Relaxed structures: SiO2

In SiO2, one Si atom in 12 was replaced by B, Al or Ag. All runs used one cell of 36 atoms, in which the atoms and the lattice relaxed.

Al substituting for Si in SiO2 (P6322), 1 in 12, spin-polarized, relaxed in PBEsol (VASP) (doubtful: the cell's symmetry or starting geometry may have kept it from a lower structure):
{"group": "P3", "cell": {"a": 8.894, "c": 8.639}, "sites": [["Al", "1a", 0, 0, 0.0611], ["O", "1a", 0, 0, 0.262], ["O", "1b", "1/3", "2/3", 0.2477], ["O", "1c", "2/3", "1/3", 0.2484], ["O", "3d", 0.0463, 0.1894, 0.5129], ["O", "3d", 0.1432, 0.5229, 0.4955], ["O", "3d", 0.1893, 0.4774, 0.9988], ["O", "3d", 0.2064, 0.059, 0.9944], ["O", "3d", 0.349, 0.002, 0.7494], ["O", "3d", 0.4763, 0.1902, 0.4966], ["O", "3d", 0.5369, 0.1386, 0.9996], ["Si", "1a", 0, 0, 0.4471], ["Si", "1b", "1/3", "2/3", 0.0608], ["Si", "1b", "1/3", "2/3", 0.4337], ["Si", "1c", "2/3", "1/3", 0.0618], ["Si", "1c", "2/3", "1/3", 0.4345], ["Si", "3d", 0.3371, 0.0009, 0.5635], ["Si", "3d", 0.3427, 0.0035, 0.9369]]}

Ag substituting for Si in SiO2 (P6322), 1 in 12, spin-polarized, relaxed in PBEsol (VASP) (doubtful: the cell's symmetry or starting geometry may have kept it from a lower structure):
{"group": "P3", "cell": {"a": 8.785, "c": 8.792}, "sites": [["Ag", "1c", "2/3", "1/3", 0.9271], ["O", "1a", 0, 0, 0.7599], ["O", "1b", "1/3", "2/3", 0.7483], ["O", "1c", "2/3", "1/3", 0.7056], ["O", "3d", 0.0505, 0.8568, 0.5176], ["O", "3d", 0.0516, 0.7187, 0.2538], ["O", "3d", 0.1382, 0.6106, 0.5038], ["O", "3d", 0.1953, 0.1412, 0.0035], ["O", "3d", 0.2115, 0.7442, 0.9929], ["O", "3d", 0.4734, 0.2817, 0.4577], ["O", "3d", 0.525, 0.4226, 0.039], ["Si", "1a", 0, 0, 0.5771], ["Si", "1a", 0, 0, 0.9426], ["Si", "1b", "1/3", "2/3", 0.5653], ["Si", "1b", "1/3", "2/3", 0.9313], ["Si", "1c", "2/3", "1/3", 0.521], ["Si", "3d", 0.0114, 0.6774, 0.4331], ["Si", "3d", 0.0226, 0.6851, 0.0724]]}
